Relaxed structures: Cd2Zn3S5

One point defect at a time was put into Cd2Zn3S5: Zn vacancy (site 1 of 3); Zn interstitial. The perfect cell has 30 atoms. Its lattice was held, and the atoms relaxed.

A neutral Zn vacancy (site 1 of 3) in Cd2Zn3S5 (Cm), 30-atom cell, spin-polarized, relaxed in PBE (VASP):
29
Lattice="-5.96 -3.441 0 0 -6.882 0 -1.9867 1.147 16.42" pbc="T T T"
S -3.967 -6.886 2.534
S -5.962 -3.445 2.534
S -1.985 -3.438 2.534
Zn -5.958 -5.736 3.27
Zn -1.985 -5.737 3.27
Zn -3.971 -2.295 3.27
S -5.962 -5.734 5.624
S -1.985 -5.73 5.624
S -3.977 -2.298 5.624
Cd -5.958 -8.026 6.677
Cd -3.975 -4.591 6.677
Cd -1.992 -1.144 6.669
S -5.952 -8.019 9.228
S -3.978 -4.599 9.228
S -2.003 -1.137 9.223
Zn -5.969 -5.73 10.006
Zn -1.99 -5.733 10.002
Zn -3.977 -2.292 10.002
S -6.076 -5.668 12.317
S -1.864 -5.664 12.314
S -3.974 -2.436 12.314
Zn -5.96 -3.444 13.066
Zn -1.984 -3.439 13.066
S -3.969 -6.884 15.151
S -5.957 -3.442 15.429
S -1.984 -3.443 15.429
Cd -5.854 -5.796 16.374
Cd -2.086 -5.796 16.376
Cd -3.97 -2.177 16.376

A neutral Zn interstitial in Cd2Zn3S5 (Cm), 30-atom cell, relaxed in PBE (VASP):
31
Lattice="-5.96 -3.441 0 0 -6.882 0 -1.9867 1.147 16.42" pbc="T T T"
Cd -3.979 -6.879 0.025
S -3.973 -6.882 2.55
S -5.957 -3.441 2.483
S -1.985 -3.444 2.483
Zn -5.981 -5.723 3.195
Zn -1.963 -5.724 3.196
Zn -3.971 -2.32 3.196
S -6.014 -5.704 5.519
S -1.935 -5.705 5.52
S -3.973 -2.354 5.52
Cd -5.941 -8.017 6.551
Cd -3.974 -4.611 6.551
Cd -2.007 -1.135 6.554
Zn -3.975 -6.881 8.076
S -6.03 -8.07 9.284
S -3.973 -4.507 9.284
S -1.919 -1.186 9.285
Zn -5.936 -5.749 10.051
Zn -2.012 -5.748 10.057
Zn -3.975 -2.265 10.057
S -5.949 -5.741 12.373
S -2.001 -5.741 12.381
S -3.975 -2.278 12.381
Zn -3.978 -6.879 13.107
Zn -5.962 -3.444 13.062
Zn -1.985 -3.438 13.062
S -3.983 -6.876 15.424
S -5.959 -3.457 15.389
S -1.972 -3.434 15.389
Cd -7.937 -9.171 16.379
Cd -3.973 -2.305 16.379
